Relaxed structures: USiS

One point defect at a time was put into USiS: Si vacancy; S vacancy; H interstitial. The perfect cell has 24 atoms. In each cell the atoms and the lattice relaxed.

A neutral Si vacancy in USiS (P4/nmm), 24-atom cell, spin-polarized, relaxed in PBEsol:
{"group": "I-4m2", "cell": {"a": 7.449, "c": 15.475}, "sites": [["S", "8i", 0, 0.2446, 0.83], ["S", "8i", 0, 0.2474, 0.3246], ["Si", "2b", 0, 0, 0.5], ["Si", "4f", 0, 0.5, 0.501], ["Si", "8g", 0.2412, 0.2412, 0.5], ["U", "8i", 0, 0.2517, 0.6521], ["U", "8i", 0, 0.2556, 0.1486]]}

A neutral S vacancy in USiS (P4/nmm), 24-atom cell, spin-polarized, relaxed in PBEsol:
{"group": "I4mm", "cell": {"a": 7.379, "c": 15.65}, "sites": [["S", "2a", 0, 0, 0.0749], ["S", "4b", 0, 0.5, 0.0747], ["S", "8c", 0.249, 0.249, 0.4251], ["Si", "8d", 0, 0.2457, 0.7496], ["Si", "8d", 0, 0.2512, 0.25], ["U", "2a", 0, 0, 0.3964], ["U", "2a", 0, 0, 0.9015], ["U", "4b", 0, 0.5, 0.3999], ["U", "8c", 0.2473, 0.2473, 0.601]]}

A neutral H interstitial in USiS (P4/nmm), 24-atom cell, spin-polarized, relaxed in PBEsol:
25
Lattice="0 7.4305 0 -7.4297 0 0 3.7149 3.7152 7.9006" pbc="T T T"
Si -5.572 1.858 0.05
Si -1.857 1.858 0.044
Si -3.716 3.715 0.059
Si 0.001 3.715 0.059
Si -5.572 5.573 0.053
Si -3.716 7.431 0.059
Si 0.001 7.431 0.059
Si -1.857 5.573 0.251
U -3.709 1.858 2.387
U -0.006 1.858 2.387
U -3.729 5.573 2.426
U 0.014 5.573 2.426
S -5.572 3.707 2.822
S -1.857 3.72 2.841
S -5.572 7.439 2.822
S -1.857 7.425 2.841
S -3.693 9.288 5.115
S -0.022 9.288 5.115
S -3.713 5.573 5.18
S -0.002 5.573 5.18
U -1.857 3.715 5.605
U 1.857 3.724 5.575
U -1.857 7.43 5.605
U 1.857 7.422 5.575
H 1.857 9.288 6.569
